Ga5AlN4Sb2 (Pmm2)

This crystal was derived from Ga5AlP4Sb2 (Pmm2; itself made from GaP by substitution) by replacing P by N.

Method
The geometry is from r2SCAN (our DFT code, 500 eV cutoff) under symmetry constraints. Values from the hybrid HSE06 (our DFT code) and the machine-learned potential MACE-MPA-0 follow a separate relaxation.

Computing times, on virtual CPUs of a shared AMD EPYC server
Method | k-points | One run
r2SCAN (our DFT code) | 9×3×7 | 82 s on 1 CPU
SCAN (VASP) | 9×3×7 | not given
HSE06 (our DFT code) | 9×3×7 | 63 s on 6 CPUs
MACE-MPA-0 | n/a | under 1 s on 1 CPU
One run is the wall time to compute the 12-atom cell from scratch, at fixed geometry with those k-points, plus any analysis of its bands, orbitals and charges, which differs between methods.

A machine-learned potential finds that this structure, once disturbed, distorts and gains at least 31 meV per atom. HSE06 tends to make a metal's bands too wide and its moments too large, so a GGA is often nearer to measurement. The density of states is a broadened average over interpolated bands, and can be 20% or more from the value at the Fermi level itself.

Structure
Orthorhombic, Pmm2 (No. 25), with a = 3.221 Å, b = 11.683 Å, c = 4.939 Å
Al 1b (0, 1/2, 0.026)
N 1a (0, 0, 0.788), 2g (0, 0.3756, 0.766), 1d (1/2, 1/2, 0.251)
Ga 2g (0, 0.1970, 0.842), 1c (1/2, 0, 0.587), 2h (1/2, 0.3793, 0.534)
Sb 2h (1/2, 0.1832, 0.282)

Properties
Property | Method and value
Formation energy (eV/atom) | r2SCAN gives −0.226, HSE06 gives −0.152, MACE-MPA-0 gives −0.192
Volume per atom (Å³) | r2SCAN gives 15.49, HSE06 gives 15.45, MACE-MPA-0 gives 16.24
Density of states within 0.4 eV of E_F (states/eV per atom) | r2SCAN gives 0.13, HSE06 gives 0.12
Highest phonon at Γ (cm⁻¹) | r2SCAN gives 694, HSE06 gives 706, MACE-MPA-0 gives 557

It has no band gap in r2SCAN, and the states at the Fermi level are mainly Ga s, Ga p and N p. It has none in HSE06 either. Local-orbital LDA in the program CP2K disagrees on the formation energy, giving −0.358 eV/atom.

Stability
At 0 K, r2SCAN finds it unstable, with imaginary vibration at the zone centre (down to 323i cm⁻¹).